Cubic YbCu2 from first principles

YbCu2 was derived from YbNi2 (Fd-3m) by replacing Ni by Cu.

Method
r2SCAN: meta-GGA DFT (our DFT code), gave the structure
PBEsol: plane-wave DFT (our DFT code), relaxed for itself
PET-OMat-S: machine-learned potential, relaxed for itself

Computing times, on virtual CPUs of a shared AMD EPYC server
Method | k-points | One run
r2SCAN (our DFT code) | 9×9×9 | 54 s on 1 CPU
PBEsol (our DFT code) | 9×9×9 | 33 s on 1 CPU
MS0 (VASP) | 9×9×9 | not given
r2SCAN+rVV10 (our DFT code) | 9×9×9 | 64 s on 2 CPUs
PET-OMat-S | n/a | under 1 s on 1 CPU
One run is the wall time to compute the 6-atom cell from scratch, at fixed geometry with those k-points, plus any analysis of its bands, orbitals and charges, which differs between methods.

r2SCAN: This metal's shear constants change too much with the k-mesh or smearing to give. The density of states is a broadened average over interpolated bands, and can be 20% or more from the value at the Fermi level itself.

Structure
The crystal is cubic (Fd-3m). Its primitive cell in extended XYZ format, in Å:
6
Lattice="0 3.657 3.657 3.657 0 3.657 3.657 3.657 0" pbc="T T T"
Cu 0.914 0.914 0.914
Cu 0.914 2.743 2.743
Cu 2.743 2.743 0.914
Cu 2.743 0.914 2.743
Yb 5.486 5.486 5.486
Yb 3.657 3.657 3.657

Properties
Formation energy (eV/atom): r2SCAN gives −0.179, PBEsol gives −0.175, PET-OMat-S gives −0.260
Volume per atom (Å³): r2SCAN gives 16.30, PBEsol gives 15.88, PET-OMat-S gives 16.32
Bulk modulus (GPa): r2SCAN gives 84, PBEsol gives 89, PET-OMat-S gives 96
Density of states at E_F (states/eV per atom): r2SCAN gives 1.10, PBEsol gives 1.14
Shear modulus (GPa): PBEsol gives 28, PET-OMat-S gives 33
Debye temperature from elasticity (K): PBEsol gives 217, PET-OMat-S gives 236

It has no band gap in r2SCAN, and the states at the Fermi level are mainly Yb f. MS0 in the program VASP disagrees on the density of states at E_F, giving 0.64 states/eV per atom.

Stability
At 0 K, PBEsol finds no imaginary vibration at the zone centre.